Crystal record: IrAgZn4Si2 (P-6m2)

IrAgZn4Si2 was modelled from IrRhZn4Si2 (P-6m2) by replacing Rh by Ag.

Method
Structure relaxed by PBEsol in our DFT code. Also run on that structure: the hybrid HSE06 (our DFT code). Relaxed separately: the machine-learned potential PET-OMAD-S and mBEEF (VASP).

Computing times, on virtual CPUs of a shared AMD EPYC server
Method | k-points | One run
PBEsol (our DFT code) | 11×11×5 | 35 s on 1 CPU
r2SCAN (our DFT code) | 11×11×5 | 56 s on 1 CPU
mBEEF (VASP) | 11×11×5 | not given
HSE06 (our DFT code) | 9×9×4 | 49 s on 6 CPUs
HSEsol (our DFT code) | 9×9×4 | 47 s on 6 CPUs
PET-OMAD-S | n/a | under 1 s on 1 CPU
One run is the wall time to compute the 8-atom cell from scratch, at fixed geometry with those k-points, plus any analysis of its bands, orbitals and charges, which differs between methods.

A machine-learned potential finds that this structure, once disturbed, distorts and gains at least 26 meV per atom. PBEsol: This metal's shear constants change too much with the k-mesh or smearing to give. HSE06 tends to make a metal's bands too wide and its moments too large, so a GGA is often nearer to measurement. mBEEF is a meta-GGA that was fitted to molecules, solids and adsorption together. The density of states is a broadened average over interpolated bands, and can be 20% or more from the value at the Fermi level itself.

Structure
The crystal is hexagonal (P-6m2). Its primitive cell in extended XYZ format, in Å:
8
Lattice="4.1611 0 0 -2.0805 3.6036 0 0 0 8.0686" pbc="T T T"
Si 2.081 1.201 0
Si 2.081 1.201 4.034
Zn 0 0 2.699
Zn 0 0 5.369
Zn 0 2.402 1.457
Zn 0 2.402 6.612
Ag 0 0 0
Ir 0 2.402 4.034

Stability
At 0 K, PET-OMAD-S finds a vibration that is very soft or unstable.

Properties
Property | Method and value
Formation energy (eV/atom) | PBEsol gives −0.052, PET-OMAD-S gives −0.070, mBEEF gives 0.002
Volume per atom (Å³) | PBEsol gives 15.12, PET-OMAD-S gives 15.16, mBEEF gives 15.19
Bulk modulus (GPa) | PBEsol gives 128, PET-OMAD-S gives 123
Density of states at E_F (states/eV per atom) | PBEsol gives 0.29, HSE06 gives 0.19, mBEEF gives 0.25

It has no band gap in PBEsol. It has none in HSE06 or HSEsol either.